Relaxed structures: Cr2GaC

Films of Cr2GaC with (11-20) faces were cut to different thicknesses. Each has the bulk's composition, and bare surfaces. Indices refer to the conventional cell of the ordered crystal (R-3m). The in-plane lattice was held at the bulk's, and all atoms relaxed.

The (11-20) surface of Cr2GaC (R-3m), 4.3 Å film, spin-polarized, relaxed in PBEsol:
12
Lattice="6.4978 -0.0004 0 -1.2384 4.7553 0 0 0 15.8363" pbc="T T F"
C 3.249 0 6.457
Ga -0.619 2.378 6.531
Cr 1.796 1.155 6.702
Cr 3.463 3.6 6.702
Ga 0 0 7.918
Cr 4.062 1.027 7.918
C 2.63 2.377 7.918
Cr 1.197 3.727 7.918
Cr 1.796 1.155 9.134
Cr 3.463 3.6 9.134
Ga -0.619 2.378 9.305
C 3.249 0 9.38

The (11-20) surface of Cr2GaC (R-3m), 5.7 Å film, spin-polarized, relaxed in PBEsol:
16
Lattice="6.4978 -0.0004 0 -1.2384 4.7553 0 0 0 17.2545" pbc="T T F"
C 3.249 0 6.472
Ga -0.619 2.378 6.545
Cr 1.778 1.16 6.628
Cr 3.481 3.595 6.628
C 2.63 2.377 7.849
Cr 4.032 1.05 7.925
Cr 1.227 3.704 7.925
Ga 0 0 7.965
Cr 1.846 1.327 9.329
Ga -0.619 2.378 9.29
Cr 3.413 3.428 9.329
C 3.249 0 9.405
Cr 4.1 1.217 10.626
Cr 1.159 3.538 10.626
Ga 0 0 10.71
C 2.63 2.377 10.782

The (11-20) surface of Cr2GaC (R-3m), 7.1 Å film, spin-polarized, relaxed in PBEsol:
20
Lattice="6.4978 -0.0004 0 -1.2384 4.7553 0 0 0 18.6727" pbc="T T F"
C 3.249 0 6.493
Cr 1.773 1.176 6.607
Ga -0.619 2.378 6.598
Cr 3.486 3.579 6.607
Cr 4.044 1.057 7.927
C 2.63 2.377 7.853
Cr 1.215 3.698 7.927
Ga 0 0 7.969
C 3.249 0 9.336
Cr 1.843 1.336 9.336
Ga -0.619 2.378 9.336
Cr 3.416 3.419 9.336
Ga 0 0 10.703
Cr 4.044 1.057 10.745
Cr 1.215 3.698 10.745
C 2.63 2.377 10.819
Cr 1.773 1.176 12.066
Ga -0.619 2.378 12.075
Cr 3.486 3.579 12.066
C 3.249 0 12.18

The (11-20) surface of Cr2GaC (R-3m), 8.5 Å film, spin-polarized, relaxed in PBEsol:
24
Lattice="6.4978 -0.0004 0 -1.2384 4.7553 0 0 0 20.0908" pbc="T T F"
C 3.249 0 6.503
Cr 1.767 1.181 6.608
Ga -0.619 2.378 6.625
Cr 3.492 3.574 6.608
Cr 4.043 1.065 7.914
C 2.63 2.377 7.851
Cr 1.216 3.69 7.914
Ga 0 0 7.973
C 3.249 0 9.338
Cr 1.842 1.329 9.34
Cr 3.417 3.425 9.34
Ga -0.619 2.378 9.368
Ga 0 0 10.723
Cr 4.037 1.048 10.751
C 2.63 2.377 10.753
Cr 1.223 3.707 10.751
Ga -0.619 2.378 12.118
C 3.249 0 12.24
Cr 1.835 1.313 12.177
Cr 3.424 3.442 12.177
Ga 0 0 13.466
Cr 4.112 1.197 13.483
Cr 1.148 3.558 13.483
C 2.63 2.377 13.588
